Relaxed structures: Al7P2As3Bi2

Biaxial strain was applied to Al7P2As3Bi2 in the (0001) plane. Positive strain is tensile. Indices refer to the conventional cell of the ordered crystal (R3m). The atoms and the rest of the lattice relaxed, so that the only stress is the imposed one.

Al7P2As3Bi2 (R3m), relaxed in SG4 (VASP):
{"group": "R3m", "cell": {"a": 4.074, "c": 70.626}, "sites": [["Al", "3a", 0, 0, 0.0003], ["Al", "3a", 0, 0, 0.1439], ["Al", "3a", 0, 0, 0.2782], ["Al", "3a", 0, 0, 0.4315], ["Al", "3a", 0, 0, 0.5687], ["Al", "3a", 0, 0, 0.722], ["Al", "3a", 0, 0, 0.8564], ["As", "3a", 0, 0, 0.1787], ["As", "3a", 0, 0, 0.4662], ["As", "3a", 0, 0, 0.8911], ["Bi", "3a", 0, 0, 0.0384], ["Bi", "3a", 0, 0, 0.3169], ["P", "3a", 0, 0, 0.6024], ["P", "3a", 0, 0, 0.7553]]}

Al7P2As3Bi2 (R3m), -0.8% biaxial strain in the (0001) plane, relaxed in r2SCAN (VASP):
{"group": "R3m", "cell": {"a": 4.063, "c": 71.003}, "sites": [["Al", "3a", 0, 0, 0.0003], ["Al", "3a", 0, 0, 0.1439], ["Al", "3a", 0, 0, 0.2789], ["Al", "3a", 0, 0, 0.4314], ["Al", "3a", 0, 0, 0.5689], ["Al", "3a", 0, 0, 0.7215], ["Al", "3a", 0, 0, 0.8564], ["As", "3a", 0, 0, 0.1786], ["As", "3a", 0, 0, 0.466], ["As", "3a", 0, 0, 0.8911], ["Bi", "3a", 0, 0, 0.0384], ["Bi", "3a", 0, 0, 0.3173], ["P", "3a", 0, 0, 0.6025], ["P", "3a", 0, 0, 0.7548]]}

Al7P2As3Bi2 (R3m), -0.8% biaxial strain in the (0001) plane, relaxed in PBEsol (VASP):
{"group": "R3m", "cell": {"a": 4.057, "c": 71.083}, "sites": [["Al", "3a", 0, 0, 0.1436], ["Al", "3a", 0, 0, 0.2782], ["Al", "3a", 0, 0, 0.4311], ["Al", "3a", 0, 0, 0.5685], ["Al", "3a", 0, 0, 0.7215], ["Al", "3a", 0, 0, 0.856], ["Al", "3a", 0, 0, 0.9997], ["As", "3a", 0, 0, 0.1089], ["As", "3a", 0, 0, 0.5339], ["As", "3a", 0, 0, 0.8214], ["Bi", "3a", 0, 0, 0.683], ["Bi", "3a", 0, 0, 0.9617], ["P", "3a", 0, 0, 0.245], ["P", "3a", 0, 0, 0.3976]]}

Al7P2As3Bi2 (R3m), -0.8% biaxial strain in the (0001) plane, relaxed in SG4 (VASP):
{"group": "R3m", "cell": {"a": 4.041, "c": 70.976}, "sites": [["Al", "3a", 0, 0, 0.0004], ["Al", "3a", 0, 0, 0.144], ["Al", "3a", 0, 0, 0.2781], ["Al", "3a", 0, 0, 0.4316], ["Al", "3a", 0, 0, 0.5688], ["Al", "3a", 0, 0, 0.7222], ["Al", "3a", 0, 0, 0.8564], ["As", "3a", 0, 0, 0.1786], ["As", "3a", 0, 0, 0.4661], ["As", "3a", 0, 0, 0.891], ["Bi", "3a", 0, 0, 0.0383], ["Bi", "3a", 0, 0, 0.3167], ["P", "3a", 0, 0, 0.6023], ["P", "3a", 0, 0, 0.7553]]}

Al7P2As3Bi2 (R3m), +0.8% biaxial strain in the (0001) plane, relaxed in r2SCAN (VASP):
{"group": "R3m", "cell": {"a": 4.129, "c": 70.455}, "sites": [["Al", "3a", 0, 0, 0.0001], ["Al", "3a", 0, 0, 0.1437], ["Al", "3a", 0, 0, 0.2789], ["Al", "3a", 0, 0, 0.4312], ["Al", "3a", 0, 0, 0.5689], ["Al", "3a", 0, 0, 0.7212], ["Al", "3a", 0, 0, 0.8563], ["As", "3a", 0, 0, 0.1787], ["As", "3a", 0, 0, 0.4661], ["As", "3a", 0, 0, 0.8912], ["Bi", "3a", 0, 0, 0.0386], ["Bi", "3a", 0, 0, 0.3176], ["P", "3a", 0, 0, 0.6026], ["P", "3a", 0, 0, 0.7548]]}

Al7P2As3Bi2 (R3m), +0.8% biaxial strain in the (0001) plane, relaxed in PBEsol (VASP):
{"group": "R3m", "cell": {"a": 4.123, "c": 70.467}, "sites": [["Al", "3a", 0, 0, 0.1437], ["Al", "3a", 0, 0, 0.2785], ["Al", "3a", 0, 0, 0.4312], ["Al", "3a", 0, 0, 0.5687], ["Al", "3a", 0, 0, 0.7215], ["Al", "3a", 0, 0, 0.8562], ["Al", "3a", 0, 0, 0.9999], ["As", "3a", 0, 0, 0.1087], ["As", "3a", 0, 0, 0.5338], ["As", "3a", 0, 0, 0.8212], ["Bi", "3a", 0, 0, 0.6827], ["Bi", "3a", 0, 0, 0.9615], ["P", "3a", 0, 0, 0.2449], ["P", "3a", 0, 0, 0.3974]]}

Al7P2As3Bi2 (R3m), +0.8% biaxial strain in the (0001) plane, relaxed in SG4 (VASP):
{"group": "R3m", "cell": {"a": 4.106, "c": 70.299}, "sites": [["Al", "3a", 0, 0, 0.0001], ["Al", "3a", 0, 0, 0.1439], ["Al", "3a", 0, 0, 0.2781], ["Al", "3a", 0, 0, 0.4314], ["Al", "3a", 0, 0, 0.5687], ["Al", "3a", 0, 0, 0.7219], ["Al", "3a", 0, 0, 0.8563], ["As", "3a", 0, 0, 0.1788], ["As", "3a", 0, 0, 0.4663], ["As", "3a", 0, 0, 0.8912], ["Bi", "3a", 0, 0, 0.0385], ["Bi", "3a", 0, 0, 0.317], ["P", "3a", 0, 0, 0.6025], ["P", "3a", 0, 0, 0.7553]]}

Al7P2As3Bi2 (R3m), +1.6% biaxial strain in the (0001) plane, relaxed in r2SCAN (VASP):
{"group": "R3m", "cell": {"a": 4.162, "c": 70.199}, "sites": [["Al", "3a", 0, 0, 0.0001], ["Al", "3a", 0, 0, 0.1437], ["Al", "3a", 0, 0, 0.2789], ["Al", "3a", 0, 0, 0.4311], ["Al", "3a", 0, 0, 0.5688], ["Al", "3a", 0, 0, 0.7211], ["Al", "3a", 0, 0, 0.8562], ["As", "3a", 0, 0, 0.1787], ["As", "3a", 0, 0, 0.4662], ["As", "3a", 0, 0, 0.8913], ["Bi", "3a", 0, 0, 0.0387], ["Bi", "3a", 0, 0, 0.3178], ["P", "3a", 0, 0, 0.6027], ["P", "3a", 0, 0, 0.7548]]}

Al7P2As3Bi2 (R3m), +1.6% biaxial strain in the (0001) plane, relaxed in PBEsol (VASP):
{"group": "R3m", "cell": {"a": 4.155, "c": 70.179}, "sites": [["Al", "3a", 0, 0, 0.1438], ["Al", "3a", 0, 0, 0.2786], ["Al", "3a", 0, 0, 0.4312], ["Al", "3a", 0, 0, 0.5688], ["Al", "3a", 0, 0, 0.7215], ["Al", "3a", 0, 0, 0.8563], ["Al", "3a", 0, 0, 0], ["As", "3a", 0, 0, 0.1087], ["As", "3a", 0, 0, 0.5337], ["As", "3a", 0, 0, 0.8212], ["Bi", "3a", 0, 0, 0.6826], ["Bi", "3a", 0, 0, 0.9614], ["P", "3a", 0, 0, 0.2449], ["P", "3a", 0, 0, 0.3973]]}

Al7P2As3Bi2 (R3m), +1.6% biaxial strain in the (0001) plane, relaxed in SG4 (VASP):
{"group": "R3m", "cell": {"a": 4.139, "c": 69.989}, "sites": [["Al", "3a", 0, 0, 0], ["Al", "3a", 0, 0, 0.1438], ["Al", "3a", 0, 0, 0.2781], ["Al", "3a", 0, 0, 0.4313], ["Al", "3a", 0, 0, 0.5686], ["Al", "3a", 0, 0, 0.7217], ["Al", "3a", 0, 0, 0.8562], ["As", "3a", 0, 0, 0.1789], ["As", "3a", 0, 0, 0.4664], ["As", "3a", 0, 0, 0.8913], ["Bi", "3a", 0, 0, 0.0386], ["Bi", "3a", 0, 0, 0.3172], ["P", "3a", 0, 0, 0.6026], ["P", "3a", 0, 0, 0.7554]]}

Al7P2As3Bi2 (R3m), +1.6% biaxial strain in the (0001) plane, other dimensions held, relaxed in r2SCAN (VASP):
{"group": "R3m", "cell": {"a": 4.162, "c": 70.722}, "sites": [["Al", "3a", 0, 0, 0.0001], ["Al", "3a", 0, 0, 0.1437], ["Al", "3a", 0, 0, 0.279], ["Al", "3a", 0, 0, 0.4311], ["Al", "3a", 0, 0, 0.5689], ["Al", "3a", 0, 0, 0.7211], ["Al", "3a", 0, 0, 0.8563], ["As", "3a", 0, 0, 0.1787], ["As", "3a", 0, 0, 0.4661], ["As", "3a", 0, 0, 0.8912], ["Bi", "3a", 0, 0, 0.0387], ["Bi", "3a", 0, 0, 0.3178], ["P", "3a", 0, 0, 0.6026], ["P", "3a", 0, 0, 0.7548]]}

Al7P2As3Bi2 (R3m), +1.6% biaxial strain in the (0001) plane, other dimensions held, relaxed in PBEsol (VASP):
{"group": "R3m", "cell": {"a": 4.155, "c": 70.766}, "sites": [["Al", "3a", 0, 0, 0.1437], ["Al", "3a", 0, 0, 0.2786], ["Al", "3a", 0, 0, 0.4312], ["Al", "3a", 0, 0, 0.5688], ["Al", "3a", 0, 0, 0.7214], ["Al", "3a", 0, 0, 0.8562], ["Al", "3a", 0, 0, 0.9999], ["As", "3a", 0, 0, 0.1087], ["As", "3a", 0, 0, 0.5338], ["As", "3a", 0, 0, 0.8212], ["Bi", "3a", 0, 0, 0.6826], ["Bi", "3a", 0, 0, 0.9614], ["P", "3a", 0, 0, 0.245], ["P", "3a", 0, 0, 0.3974]]}

Al7P2As3Bi2 (R3m), +1.6% biaxial strain in the (0001) plane, other dimensions held, relaxed in SG4 (VASP):
{"group": "R3m", "cell": {"a": 4.139, "c": 70.628}, "sites": [["Al", "3a", 0, 0, 0.0001], ["Al", "3a", 0, 0, 0.1438], ["Al", "3a", 0, 0, 0.2782], ["Al", "3a", 0, 0, 0.4313], ["Al", "3a", 0, 0, 0.5687], ["Al", "3a", 0, 0, 0.7217], ["Al", "3a", 0, 0, 0.8563], ["As", "3a", 0, 0, 0.1788], ["As", "3a", 0, 0, 0.4663], ["As", "3a", 0, 0, 0.8912], ["Bi", "3a", 0, 0, 0.0386], ["Bi", "3a", 0, 0, 0.3172], ["P", "3a", 0, 0, 0.6025], ["P", "3a", 0, 0, 0.7553]]}
